Trigonal LiRh3Fe2O8 from first principles

The starting structure is Materials Project mp-1222530.

Method
VASP relaxed the atoms and the lattice in PBE+U, with PBE PAW potentials (Li_sv, O, Fe_pv, Rh_pv), a 520 eV cutoff, Gaussian smearing of 0.05 eV, U = 5.3 eV on Fe d and 5×5×5 k-points along the computed cell's own vectors. r2SCAN was run once at that geometry, with no U, from the same starting spins. The spins are collinear and spin–orbit coupling is left out, so no moment has an orbital part. An atom's moment is the part within a sphere round it, so the atoms' moments needn't add up to the cell's. In a test, such moments on V to Ni lay typically 0.2 to 0.4 μB from measured ordered moments. In a test, a search of spin orders like the one below ended with antiparallel spins for three in four known antiferromagnets, and with parallel ones for seven in eight ferromagnets.

Computing times, on virtual CPUs of a shared server
Method | k-points | Work | Runs | Total CPU time
PBE+U (VASP) | 5×5×5 | 1 cell of 14 atoms, relaxed | 8 | 2.7 h
r2SCAN (VASP) | 5×5×5 | 1 cell of 14 atoms, fixed geometry | 1 | 19 min
A total includes any relaxation, mostly from another method's geometry, and further runs for band edges, spin states, other properties or references, whose cells and meshes can differ.

The PBE+U formation energy is against the pure elements, each relaxed by the same method but with no U on Fe. It includes the fitted corrections of Wang et al. (2021) that the Materials Project uses: −0.687 eV for each O and −2.256 eV for each Fe. In a test on known compounds, such values lay typically 0.05 eV per atom from measured enthalpies, and over 0.18 in one case of ten. It doesn't show whether the crystal is stable against other compounds.

Structure
The crystal is trigonal (R3m). Its 14-atom cell in fractional coordinates:
a, b, c = 5.963, 5.963, 5.963 Å; α, β, γ = 61.69°, 61.69°, 61.69°
Li 0.2458 0.2458 0.2458
O 0.3872 0.3872 0.3872
O 0.3867 0.3867 0.842
O 0.842 0.3867 0.3867
O 0.3867 0.842 0.3867
O 0.8671 0.8671 0.8671
O 0.8679 0.8679 0.3937
O 0.3937 0.8679 0.8679
O 0.8679 0.3937 0.8679
Fe 0.6236 0.6236 0.6236
Fe 0.0042 0.0042 0.0042
Rh 0.6235 0.6235 0.1303
Rh 0.1303 0.6235 0.6235
Rh 0.6235 0.1303 0.6235

Spin moments in μB, in the same order of atoms:
PBE+U: 0.00 −0.02 0.09 0.09 0.09 −0.09 −0.04 −0.04 −0.04 4.23 −4.13 −0.04 −0.04 −0.04
r2SCAN: 0.00 −0.02 0.12 0.12 0.12 −0.11 −0.06 −0.06 −0.06 4.03 −3.92 −0.04 −0.04 −0.04

Results
Net spin moment of the 14-atom cell: PBE+U gives 0.00 μB, r2SCAN gives 0.00 μB
Formation energy: PBE+U gives −1.483 eV/atom
Volume: PBE+U gives 11.12 Å³ per atom

In PBE+U the state given has antiparallel spins that cancel, and a gap at the computed k-points. Its spins started with sizes of 5 μB on Fe. The crystal was first relaxed from a start with parallel spins, and two other patterns of signs were then tried at that geometry. The lower lay 57 meV per atom of Fe below the first state, so it was relaxed in its turn and is the one given. The first had parallel spins, with a net moment of 10.00 μB for this cell. An order that wasn't tried may lie lower. The relaxation kept the symmetry of the atoms and their starting spins. Any distortions of under 0.02 Å were then averaged out.